Relaxed structures: In2Al5P6As

Biaxial strain was applied to In2Al5P6As in the (11-20) plane. Positive strain is tensile. Indices refer to the conventional cell of the ordered crystal (R3m). The atoms and the rest of the lattice relaxed, so that the only stress is the imposed one.

In2Al5P6As (R3m), relaxed in PBEsol (VASP):
{"group": "R3m", "cell": {"a": 3.971, "c": 68.102}, "sites": [["Al", "3a", 0, 0, 0.0004], ["Al", "3a", 0, 0, 0.1455], ["Al", "3a", 0, 0, 0.5702], ["Al", "3a", 0, 0, 0.7127], ["Al", "3a", 0, 0, 0.8579], ["As", "3a", 0, 0, 0.4665], ["In", "3a", 0, 0, 0.2856], ["In", "3a", 0, 0, 0.4281], ["P", "3a", 0, 0, 0.0352], ["P", "3a", 0, 0, 0.1803], ["P", "3a", 0, 0, 0.3229], ["P", "3a", 0, 0, 0.6047], ["P", "3a", 0, 0, 0.7472], ["P", "3a", 0, 0, 0.8927]]}

In2Al5P6As (R3m), -0.75% biaxial strain in the (11-20) plane, relaxed in HSE06 (VASP):
{"group": "Cm", "cell": {"a": 6.831, "b": 3.993, "c": 22.678, "beta": 95.76}, "sites": [["Al", "2a", 0.1424, 0, 0.4265], ["Al", "2a", 0.2879, 0, 0.8619], ["Al", "2a", 0.3545, 0.5, 0.5636], ["Al", "2a", 0.4305, 0, 0.2897], ["Al", "2a", 0.4998, 0.5, 0.9988], ["As", "2a", 0.0321, 0.5, 0.6], ["In", "2a", 0.0734, 0.5, 0.7158], ["In", "2a", 0.2159, 0.5, 0.1435], ["P", "2a", 0.1068, 0, 0.322], ["P", "2a", 0.1761, 0.5, 0.031], ["P", "2a", 0.2525, 0, 0.7581], ["P", "2a", 0.3188, 0.5, 0.4591], ["P", "2a", 0.395, 0, 0.1859], ["P", "2a", 0.4643, 0.5, 0.8942]]}

In2Al5P6As (R3m), -0.75% biaxial strain in the (11-20) plane, relaxed in PBEsol (VASP):
{"group": "Cm", "cell": {"a": 6.826, "b": 3.992, "c": 22.645, "beta": 95.77}, "sites": [["Al", "2a", 0.1424, 0, 0.4265], ["Al", "2a", 0.2881, 0, 0.8621], ["Al", "2a", 0.3545, 0.5, 0.5636], ["Al", "2a", 0.4306, 0, 0.2896], ["Al", "2a", 0.4999, 0.5, 0.9991], ["As", "2a", 0.032, 0.5, 0.6002], ["In", "2a", 0.0736, 0.5, 0.7159], ["In", "2a", 0.2159, 0.5, 0.1433], ["P", "2a", 0.1067, 0, 0.3217], ["P", "2a", 0.176, 0.5, 0.031], ["P", "2a", 0.2525, 0, 0.7582], ["P", "2a", 0.3187, 0.5, 0.4589], ["P", "2a", 0.3949, 0, 0.1857], ["P", "2a", 0.4643, 0.5, 0.8942]]}

In2Al5P6As (R3m), -0.75% biaxial strain in the (11-20) plane, relaxed in r2SCAN (VASP):
{"group": "Cm", "cell": {"a": 6.833, "b": 3.994, "c": 22.692, "beta": 95.76}, "sites": [["Al", "2a", 0.1424, 0, 0.4266], ["Al", "2a", 0.2879, 0, 0.8619], ["Al", "2a", 0.3545, 0.5, 0.5636], ["Al", "2a", 0.4305, 0, 0.2897], ["Al", "2a", 0.4997, 0.5, 0.9988], ["As", "2a", 0.0319, 0.5, 0.5999], ["In", "2a", 0.0734, 0.5, 0.7156], ["In", "2a", 0.2159, 0.5, 0.1434], ["P", "2a", 0.1069, 0, 0.322], ["P", "2a", 0.1761, 0.5, 0.0309], ["P", "2a", 0.2526, 0, 0.7582], ["P", "2a", 0.3188, 0.5, 0.4591], ["P", "2a", 0.3951, 0, 0.1861], ["P", "2a", 0.4643, 0.5, 0.8942]]}

In2Al5P6As (R3m), +0.75% biaxial strain in the (11-20) plane, relaxed in HSE06 (VASP):
{"group": "Cm", "cell": {"a": 6.934, "b": 3.955, "c": 23.02, "beta": 95.76}, "sites": [["Al", "2a", 0.0007, 0, 0.0014], ["Al", "2a", 0.0707, 0.5, 0.7107], ["Al", "2a", 0.1457, 0, 0.4366], ["Al", "2a", 0.2133, 0.5, 0.1384], ["Al", "2a", 0.3581, 0.5, 0.5738], ["As", "2a", 0.4655, 0, 0.3997], ["In", "2a", 0.2868, 0, 0.8567], ["In", "2a", 0.4294, 0, 0.2844], ["P", "2a", 0.0347, 0, 0.1055], ["P", "2a", 0.1043, 0.5, 0.8139], ["P", "2a", 0.1795, 0, 0.5406], ["P", "2a", 0.2469, 0.5, 0.2417], ["P", "2a", 0.3222, 0, 0.9686], ["P", "2a", 0.3921, 0.5, 0.6778]]}

In2Al5P6As (R3m), +0.75% biaxial strain in the (11-20) plane, relaxed in PBEsol (VASP):
{"group": "Cm", "cell": {"a": 6.929, "b": 3.951, "c": 22.987, "beta": 95.77}, "sites": [["Al", "2a", 0.0006, 0, 0.0012], ["Al", "2a", 0.0708, 0.5, 0.7108], ["Al", "2a", 0.1456, 0, 0.4366], ["Al", "2a", 0.2134, 0.5, 0.1383], ["Al", "2a", 0.3582, 0.5, 0.5738], ["As", "2a", 0.4653, 0, 0.3994], ["In", "2a", 0.287, 0, 0.8569], ["In", "2a", 0.4295, 0, 0.2843], ["P", "2a", 0.0347, 0, 0.1055], ["P", "2a", 0.1044, 0.5, 0.8142], ["P", "2a", 0.1794, 0, 0.5408], ["P", "2a", 0.2469, 0.5, 0.2416], ["P", "2a", 0.322, 0, 0.9686], ["P", "2a", 0.3922, 0.5, 0.678]]}

In2Al5P6As (R3m), +0.75% biaxial strain in the (11-20) plane, relaxed in r2SCAN (VASP):
{"group": "Cm", "cell": {"a": 6.936, "b": 3.957, "c": 23.034, "beta": 95.76}, "sites": [["Al", "2a", 0.1419, 0, 0.4263], ["Al", "2a", 0.2867, 0, 0.8615], ["Al", "2a", 0.3544, 0.5, 0.5634], ["Al", "2a", 0.4293, 0, 0.2893], ["Al", "2a", 0.4994, 0.5, 0.9985], ["As", "2a", 0.0345, 0.5, 0.6002], ["In", "2a", 0.0705, 0.5, 0.7155], ["In", "2a", 0.2132, 0.5, 0.1432], ["P", "2a", 0.1079, 0, 0.3223], ["P", "2a", 0.1778, 0.5, 0.0312], ["P", "2a", 0.2531, 0, 0.7584], ["P", "2a", 0.3205, 0.5, 0.4594], ["P", "2a", 0.3957, 0, 0.1862], ["P", "2a", 0.4652, 0.5, 0.8945]]}

In2Al5P6As (R3m), +1.5% biaxial strain in the (11-20) plane, relaxed in HSE06 (VASP):
{"group": "Cm", "cell": {"a": 6.986, "b": 3.938, "c": 23.192, "beta": 95.76}, "sites": [["Al", "2a", 0.1416, 0, 0.4261], ["Al", "2a", 0.2862, 0, 0.8614], ["Al", "2a", 0.3541, 0.5, 0.5633], ["Al", "2a", 0.4289, 0, 0.2891], ["Al", "2a", 0.4991, 0.5, 0.9984], ["As", "2a", 0.0353, 0.5, 0.6004], ["In", "2a", 0.0695, 0.5, 0.7156], ["In", "2a", 0.2121, 0.5, 0.1432], ["P", "2a", 0.1084, 0, 0.3223], ["P", "2a", 0.1785, 0.5, 0.0315], ["P", "2a", 0.2534, 0, 0.7584], ["P", "2a", 0.3211, 0.5, 0.4595], ["P", "2a", 0.3961, 0, 0.1861], ["P", "2a", 0.4657, 0.5, 0.8946]]}

In2Al5P6As (R3m), +1.5% biaxial strain in the (11-20) plane, relaxed in PBEsol (VASP):
{"group": "Cm", "cell": {"a": 6.981, "b": 3.933, "c": 23.158, "beta": 95.77}, "sites": [["Al", "2a", 0.1416, 0, 0.426], ["Al", "2a", 0.286, 0, 0.8616], ["Al", "2a", 0.3541, 0.5, 0.5633], ["Al", "2a", 0.4287, 0, 0.289], ["Al", "2a", 0.4991, 0.5, 0.9986], ["As", "2a", 0.0356, 0.5, 0.6007], ["In", "2a", 0.0693, 0.5, 0.7157], ["In", "2a", 0.212, 0.5, 0.143], ["P", "2a", 0.1084, 0, 0.3221], ["P", "2a", 0.1787, 0.5, 0.0316], ["P", "2a", 0.2534, 0, 0.7585], ["P", "2a", 0.3213, 0.5, 0.4594], ["P", "2a", 0.3961, 0, 0.1859], ["P", "2a", 0.4657, 0.5, 0.8947]]}

In2Al5P6As (R3m), +1.5% biaxial strain in the (11-20) plane, relaxed in r2SCAN (VASP):
{"group": "Cm", "cell": {"a": 6.988, "b": 3.94, "c": 23.206, "beta": 95.76}, "sites": [["Al", "2a", 0.0008, 0, 0.0016], ["Al", "2a", 0.0711, 0.5, 0.7108], ["Al", "2a", 0.1458, 0, 0.4367], ["Al", "2a", 0.2138, 0.5, 0.1386], ["Al", "2a", 0.3583, 0.5, 0.5739], ["As", "2a", 0.4646, 0, 0.3997], ["In", "2a", 0.288, 0, 0.8568], ["In", "2a", 0.4307, 0, 0.2846], ["P", "2a", 0.0343, 0, 0.1054], ["P", "2a", 0.1039, 0.5, 0.8137], ["P", "2a", 0.1788, 0, 0.5405], ["P", "2a", 0.2466, 0.5, 0.2415], ["P", "2a", 0.3215, 0, 0.9686], ["P", "2a", 0.3917, 0.5, 0.6776]]}

In2Al5P6As (R3m), +1.5% biaxial strain in the (11-20) plane, other dimensions held, relaxed in HSE06 (VASP):
{"group": "Cm", "cell": {"a": 6.986, "b": 3.974, "c": 23.192, "beta": 95.76}, "sites": [["Al", "2a", 0.0007, 0, 0.0015], ["Al", "2a", 0.0708, 0.5, 0.7108], ["Al", "2a", 0.1458, 0, 0.4367], ["Al", "2a", 0.2134, 0.5, 0.1386], ["Al", "2a", 0.3582, 0.5, 0.5738], ["As", "2a", 0.4654, 0, 0.3997], ["In", "2a", 0.287, 0, 0.8566], ["In", "2a", 0.4296, 0, 0.2843], ["P", "2a", 0.0347, 0, 0.1055], ["P", "2a", 0.1042, 0.5, 0.814], ["P", "2a", 0.1794, 0, 0.5406], ["P", "2a", 0.2469, 0.5, 0.2418], ["P", "2a", 0.3221, 0, 0.9685], ["P", "2a", 0.392, 0.5, 0.6778]]}

In2Al5P6As (R3m), +1.5% biaxial strain in the (11-20) plane, other dimensions held, relaxed in PBEsol (VASP):
{"group": "Cm", "cell": {"a": 6.981, "b": 3.971, "c": 23.158, "beta": 95.77}, "sites": [["Al", "2a", 0.1418, 0, 0.4261], ["Al", "2a", 0.2865, 0, 0.8616], ["Al", "2a", 0.3543, 0.5, 0.5634], ["Al", "2a", 0.4291, 0, 0.2891], ["Al", "2a", 0.4993, 0.5, 0.9987], ["As", "2a", 0.0348, 0.5, 0.6006], ["In", "2a", 0.0705, 0.5, 0.7158], ["In", "2a", 0.213, 0.5, 0.1432], ["P", "2a", 0.1079, 0, 0.322], ["P", "2a", 0.178, 0.5, 0.0315], ["P", "2a", 0.2532, 0, 0.7583], ["P", "2a", 0.3206, 0.5, 0.4593], ["P", "2a", 0.3957, 0, 0.1858], ["P", "2a", 0.4654, 0.5, 0.8946]]}

In2Al5P6As (R3m), +1.5% biaxial strain in the (11-20) plane, other dimensions held, relaxed in r2SCAN (VASP):
{"group": "Cm", "cell": {"a": 6.988, "b": 3.975, "c": 23.206, "beta": 95.76}, "sites": [["Al", "2a", 0.1418, 0, 0.4262], ["Al", "2a", 0.2866, 0, 0.8614], ["Al", "2a", 0.3543, 0.5, 0.5633], ["Al", "2a", 0.4292, 0, 0.2892], ["Al", "2a", 0.4993, 0.5, 0.9985], ["As", "2a", 0.0346, 0.5, 0.6002], ["In", "2a", 0.0704, 0.5, 0.7156], ["In", "2a", 0.213, 0.5, 0.1434], ["P", "2a", 0.108, 0, 0.3223], ["P", "2a", 0.1779, 0.5, 0.0313], ["P", "2a", 0.2532, 0, 0.7584], ["P", "2a", 0.3206, 0.5, 0.4595], ["P", "2a", 0.3958, 0, 0.1862], ["P", "2a", 0.4653, 0.5, 0.8945]]}
